Relaxed structures: Bi2InGaO6

Hydrostatic pressure was applied to Bi2InGaO6. The atoms and the lattice relaxed at each pressure.

Bi2InGaO6 (P-6m2), at 1.5 GPa, relaxed in PBEsol (VASP):
{"group": "P-6m2", "cell": {"a": 3.662, "c": 12.235}, "sites": [["Bi", "2i", "2/3", "1/3", 0.2381], ["Ga", "1a", 0, 0, 0], ["In", "1d", "1/3", "2/3", 0.5], ["O", "1e", "2/3", "1/3", 0], ["O", "1f", "2/3", "1/3", 0.5], ["O", "2g", 0, 0, 0.1513], ["O", "2h", "1/3", "2/3", 0.3272]]}

Bi2InGaO6 (P-6m2), at 3 GPa, relaxed in PBEsol (VASP):
{"group": "P-6m2", "cell": {"a": 3.65, "c": 12.2}, "sites": [["Bi", "2i", "2/3", "1/3", 0.2383], ["Ga", "1a", 0, 0, 0], ["In", "1d", "1/3", "2/3", 0.5], ["O", "1e", "2/3", "1/3", 0], ["O", "1f", "2/3", "1/3", 0.5], ["O", "2g", 0, 0, 0.1514], ["O", "2h", "1/3", "2/3", 0.3273]]}

Bi2InGaO6 (P-6m2), at 6 GPa, relaxed in PBEsol (VASP):
{"group": "P-6m2", "cell": {"a": 3.627, "c": 12.132}, "sites": [["Bi", "2i", "2/3", "1/3", 0.2385], ["Ga", "1a", 0, 0, 0], ["In", "1d", "1/3", "2/3", 0.5], ["O", "1e", "2/3", "1/3", 0], ["O", "1f", "2/3", "1/3", 0.5], ["O", "2g", 0, 0, 0.1516], ["O", "2h", "1/3", "2/3", 0.3275]]}
